Relaxed structures: Sr3MgIn2

In Sr3MgIn2, a fraction x of the Mg atoms was replaced by Li. Every composition used one cell of 12 atoms with 2 of these sites, and the atoms and the lattice relaxed.

Sr3MgIn2 (P2/m), relaxed in r2SCAN:
{"group": "P2/m", "cell": {"a": 5.776, "b": 4.097, "c": 9.158, "beta": 108.31}, "sites": [["In", "2n", 0.1605, 0.5, 0.3193], ["Mg", "1e", 0.5, 0.5, 0], ["Sr", "1a", 0, 0, 0], ["Sr", "2m", 0.3271, 0, 0.6551]]}

Sr3MgIn2 (P2/m), relaxed in PBEsol:
{"group": "P2/m", "cell": {"a": 5.692, "b": 4.045, "c": 9.021, "beta": 108.37}, "sites": [["In", "2n", 0.1616, 0.5, 0.3217], ["Mg", "1e", 0.5, 0.5, 0], ["Sr", "1a", 0, 0, 0], ["Sr", "2m", 0.3274, 0, 0.6558]]}

Sr3MgIn2 (P2/m), relaxed in r2SCAN+D3(BJ):
{"group": "P2/m", "cell": {"a": 5.735, "b": 4.061, "c": 9.094, "beta": 108.3}, "sites": [["In", "2n", 0.1589, 0.5, 0.3194], ["Mg", "1e", 0.5, 0.5, 0], ["Sr", "1a", 0, 0, 0], ["Sr", "2m", 0.3281, 0, 0.6553]]}

Sr6LiMgIn4 (C2/m), relaxed in PBEsol:
{"group": "C2/m", "cell": {"a": 11.358, "b": 8.113, "c": 9.011, "beta": 108.37}, "sites": [["In", "4i", 0.1676, 0.5, 0.6758], ["In", "4i", 0.1694, 0, 0.6764], ["Li", "2a", 0, 0, 0], ["Mg", "2b", 0, 0.5, 0], ["Sr", "4e", 0.25, 0.25, 0], ["Sr", "8j", 0.0861, 0.2494, 0.3434]]}

Sr6LiMgIn4 (C2/m), relaxed in r2SCAN+D3(BJ):
{"group": "C2/m", "cell": {"a": 11.455, "b": 8.144, "c": 9.095, "beta": 108.36}, "sites": [["In", "4i", 0.1683, 0.5, 0.6784], ["In", "4i", 0.1699, 0, 0.679], ["Li", "2a", 0, 0, 0], ["Mg", "2b", 0, 0.5, 0], ["Sr", "4e", 0.25, 0.25, 0], ["Sr", "8j", 0.0863, 0.2493, 0.344]]}

Sr6LiMgIn4 (C2/m), relaxed in HSE06:
{"group": "C2/m", "cell": {"a": 11.579, "b": 8.261, "c": 9.182, "beta": 108.41}, "sites": [["In", "4i", 0.1671, 0.5, 0.6756], ["In", "4i", 0.1688, 0, 0.6765], ["Li", "2a", 0, 0, 0], ["Mg", "2b", 0, 0.5, 0], ["Sr", "4e", 0.25, 0.25, 0], ["Sr", "8j", 0.0862, 0.2494, 0.3427]]}

Sr6LiMgIn4 (C2/m), relaxed in HSE03:
{"group": "C2/m", "cell": {"a": 11.584, "b": 8.268, "c": 9.186, "beta": 108.39}, "sites": [["In", "4i", 0.1674, 0.5, 0.6756], ["In", "4i", 0.1689, 0, 0.6764], ["Li", "2a", 0, 0, 0], ["Mg", "2b", 0, 0.5, 0], ["Sr", "4e", 0.25, 0.25, 0], ["Sr", "8j", 0.0861, 0.2495, 0.3427]]}

Sr3LiIn2 (P2/m), relaxed in r2SCAN:
{"group": "P2/m", "cell": {"a": 5.771, "b": 4.092, "c": 9.206, "beta": 108.25}, "sites": [["In", "2n", 0.1608, 0.5, 0.3207], ["Li", "1e", 0.5, 0.5, 0], ["Sr", "1a", 0, 0, 0], ["Sr", "2m", 0.3268, 0, 0.654]]}

Sr3LiIn2 (P2/m), relaxed in PBEsol:
{"group": "P2/m", "cell": {"a": 5.669, "b": 4.056, "c": 9.02, "beta": 108.29}, "sites": [["In", "2n", 0.1632, 0.5, 0.3248], ["Li", "1e", 0.5, 0.5, 0], ["Sr", "1a", 0, 0, 0], ["Sr", "2m", 0.3279, 0, 0.6566]]}

Sr3LiIn2 (P2/m), relaxed in HSE06:
{"group": "P2/m", "cell": {"a": 5.788, "b": 4.118, "c": 9.22, "beta": 108.28}, "sites": [["In", "2n", 0.1616, 0.5, 0.3242], ["Li", "1e", 0.5, 0.5, 0], ["Sr", "1a", 0, 0, 0], ["Sr", "2m", 0.3282, 0, 0.656]]}

Sr3LiIn2 (P2/m), relaxed in HSE03:
{"group": "P2/m", "cell": {"a": 5.788, "b": 4.125, "c": 9.218, "beta": 108.29}, "sites": [["In", "2n", 0.1615, 0.5, 0.3243], ["Li", "1e", 0.5, 0.5, 0], ["Sr", "1a", 0, 0, 0], ["Sr", "2m", 0.3284, 0, 0.6562]]}
